Crystal record: Sn2Zr2SSe7 (P3m1)

Sn2Zr2SSe7 was built from Sn2Pt2SSe7 (P3m1; itself made from PtSe2 by substitution) by replacing Pt by Zr.

VASP relaxed the cell in rev-vdW-DF2, with PBE PAW potentials (S, Se, Zr_sv, Sn_d), a 450 eV cutoff, Gaussian smearing of 0.1 eV. That geometry also served for the hybrid HSEsol (VASP) and r2SCAN+rVV10 (VASP).

Computing times, on virtual CPUs of a shared server
Method | k-points | One run
rev-vdW-DF2 (VASP) | 9×9×2 | 2.7 min on 8 CPUs
r2SCAN+rVV10 (VASP) | 9×9×2 | 24 min on 6 CPUs
HSEsol (VASP) | 5×5×1 | 7.9 min on 12 CPUs
One run is the wall time to compute the 12-atom cell from scratch, at fixed geometry with those k-points, plus any analysis of its bands, orbitals and charges, which differs between methods.

The HSEsol k-mesh misses a band edge, which was reached by a step of 0.17 eV along the rev-vdW-DF2 bands. The formation energy's elemental references include the S8 molecule.

The crystal is trigonal (P3m1). Its primitive cell in extended XYZ format, in Å:
12
Lattice="3.7985 0 0 -1.8992 -3.2896 0 0 0 -24.4234" pbc="T T T"
S 1.899 -1.097 -4.61
Se 0 -2.193 -19.964
Se 1.899 -1.097 -22.927
Se 0 -2.193 -13.776
Se 1.899 -1.097 -16.722
Se 0 -2.193 -7.58
Se 1.899 -1.097 -10.534
Se 0 -2.193 -1.664
Sn 0 0 -18.344
Sn 0 0 -12.154
Zr 0 0 -0.086
Zr 0 0 -5.968

Sn has 6 Se at 2.73 Å.

Property | Method and value
Band gap (eV) | rev-vdW-DF2 gives 0.32, HSEsol gives 0.98, r2SCAN+rVV10 gives 0.70
Formation energy (eV/atom) | rev-vdW-DF2 gives −0.892
Volume per atom (Å³) | rev-vdW-DF2 gives 25.43
Harmonic-mean electron mass (m_e) | rev-vdW-DF2 gives 0.424
Harmonic-mean hole mass (m_e) | rev-vdW-DF2 gives 0.28

In rev-vdW-DF2 the gap is indirect; the valence edge is mainly Se p; the conduction edge is mainly Zr d, Se p and Sn s.